Magnetic moments of TmTb2CrNi2 (Pnma)

The starting structure is that of TbNi (Pnma), with the Tb on one of its sites replaced by Tm, and the Ni on one of its sites replaced by Cr.

VASP relaxed the atoms and the lattice in PBE, with PBE PAW potentials (Cr_pv, Ni_pv, Tb_3, Tm_3), a 520 eV cutoff, Gaussian smearing of 0.1 eV and 1×7×5 k-points along the computed cell's own vectors. The spins are collinear and spin–orbit coupling is left out, so no moment has an orbital part. An atom's moment is the part within a sphere round it, so the atoms' moments needn't add up to the cell's. In a test, such moments on V to Ni lay typically 0.2 to 0.4 μB from measured ordered moments. In a test, a search of spin orders like the one below ended with antiparallel spins for three in four known antiferromagnets, and with parallel ones for seven in eight ferromagnets.

Computing times, on virtual CPUs of a shared server
Method | k-points | Work | Runs | Total CPU time
PBE (VASP) | 1×7×5 | 1 cell of 24 atoms, relaxed | 11 | 16 h
A total includes any relaxation, mostly from another method's geometry, and further runs for band edges, spin states, other properties or references, whose cells and meshes can differ.

The 4f electrons of Tb are frozen in the core, as in Tb³⁺, so no computed moment includes theirs. By Hund's rules the free ion has 9 μB, from spin and orbit together, and a crystal's field can lower that. The 4f electrons of Tm are frozen in the core, as in Tm³⁺, so no computed moment includes theirs. By Hund's rules the free ion has 7 μB, from spin and orbit together, and a crystal's field can lower that. The PBE formation energy is against the pure elements, each relaxed by the same method, and has no fitted corrections. In a test on known compounds, such values lay typically 0.05 eV per atom from measured enthalpies, and over 0.18 in one case of ten. It doesn't show whether the crystal is stable against other compounds.

The crystal is orthorhombic (Pnma). Its 24-atom cell in extended XYZ format, in Å:
24
Lattice="22.5398 0 0 0 4.0166 0 0 0 5.601" pbc="T T T"
Cr 22.304 3.012 2.235
Cr 0.236 1.004 3.366
Cr 11.506 1.004 5.036
Cr 11.034 3.012 0.565
Ni 18.957 1.004 4.939
Ni 18.441 3.012 3.521
Ni 14.853 3.012 2.139
Ni 4.099 1.004 2.08
Ni 3.583 3.012 0.662
Ni 7.171 3.012 4.88
Ni 15.369 1.004 0.721
Ni 7.687 1.004 3.462
Tb 6.139 3.012 2.128
Tb 20.932 3.012 4.972
Tb 17.409 3.012 0.673
Tb 5.131 1.004 4.928
Tb 9.662 3.012 3.429
Tb 12.878 1.004 2.172
Tb 1.608 1.004 0.629
Tb 16.401 1.004 3.473
Tm 2.63 3.012 3.392
Tm 8.64 1.004 0.591
Tm 13.9 3.012 5.01
Tm 19.909 1.004 2.209

Spin moments in μB, without the 4f electrons of Tb and Tm, in the same order of atoms:
PBE: 2.74 −2.74 2.74 −2.74 −0.03 0.04 −0.03 −0.04 0.03 −0.04 0.04 0.03 0.00 0.04 0.00 0.00 −0.04 0.04 −0.04 0.00 0.01 0.01 −0.01 −0.01

Property | Method and value
Net spin moment of the 24-atom cell, without the 4f electrons of Tb and Tm | PBE gives 0.00 μB
Formation energy | PBE gives −0.180 eV/atom
Volume | PBE gives 21.13 Å³ per atom

In PBE the state given has antiparallel spins that cancel, and no gap or one of under 0.1 eV. Its spins started with sizes of 3 μB on Cr. The crystal was first relaxed from a start with parallel spins, and two other patterns of signs were then tried at that geometry. The lower lay 70 meV per atom of Cr below the first state, so it was relaxed in its turn and is the one given. The first had parallel spins, with a net moment of 3.17 μB for this cell. An order that wasn't tried may lie lower. The relaxation kept the symmetry of the atoms and their starting spins. Any distortions of under 0.02 Å were then averaged out.